Ti2V2AlN3 (P63/mmc)

The starting structure is a calculated one, made by putting other elements into a structure from the Materials Project or the Crystallography Open Database and relaxing it with the learned potential PET-OMat.

Method
Structure relaxed by r2SCAN in our DFT code. Relaxed separately: PBEsol (our DFT code), the machine-learned potential PET-OMAD-S and the hybrid HSE06 (our DFT code).

Computing times, on virtual CPUs of a shared Intel Xeon server
Method | k-points | One run
r2SCAN (our DFT code) | 12×12×1 | 71 s on 1 CPU
r2SCAN (VASP) | 12×12×1 | not given
PBEsol (our DFT code) | 12×12×1 | 34 s on 1 CPU
OFR2 (VASP) | 12×12×1 | not given
r2SCAN+D3(BJ)-ATM (our DFT code) | 12×12×1 | 53 s on 1 CPU
HSE06 (our DFT code) | 11×11×1 | 91 s on 4 CPUs
PET-OMAD-S | n/a | under 1 s on 1 CPU
PBEsol+DMFT (w2dynamics) | 14×14×2 | not given
One run is the wall time to compute the 16-atom cell from scratch, at fixed geometry with those k-points, plus any analysis of its bands, orbitals and charges, which differs between methods. DMFT's k-points and times are for primitive cells, which can have fewer atoms, and one run covers its bands and all the iterations of its loop.

HSE06 tends to make a metal's bands too wide and its moments too large, so a GGA is often nearer to measurement. The density of states is a broadened average over interpolated bands, and can be 20% or more from the value at the Fermi level itself. The k-mesh alone can make changes of about 3% in the density of states, so its trend here is hardly resolved.

Properties
Property | Method and value
Formation energy (eV/atom) | r2SCAN gives −1.411, PBEsol gives −1.415, PET-OMAD-S gives −1.446, HSE06 gives −1.349
Bulk modulus (GPa) | PBEsol gives 230, PET-OMAD-S gives 208, HSE06 gives 242
Density of states within 0.4 eV of E_F (states/eV per atom) | r2SCAN gives 0.53, PBEsol gives 0.53, HSE06 gives 0.38
Shear modulus (GPa) | PBEsol gives 153, PET-OMAD-S gives 129, HSE06 gives 155

The tight-binding model GFN1-xTB disagrees on the shear modulus, giving 85 GPa.

Stability
At 0 K, PBEsol finds no imaginary vibration at the zone centre.

Structure
The crystal is hexagonal (P63/mmc). Its primitive cell in POSCAR format:
Ti2V2AlN3
1.0
2.9346 0 0
-1.4673 2.5415 0
0 0 22.8431
N Al Ti V
6 2 4 4
Direct
0 0 0
0 0 0.5
0.3333 0.6667 0.6086
0.6667 0.3333 0.3914
0.6667 0.3333 0.1086
0.3333 0.6667 0.8914
0.3333 0.6667 0.25
0.6667 0.3333 0.75
0.3333 0.6667 0.056
0.6667 0.3333 0.944
0.6667 0.3333 0.556
0.3333 0.6667 0.444
0 0 0.1545
0 0 0.8455
0 0 0.6545
0 0 0.3455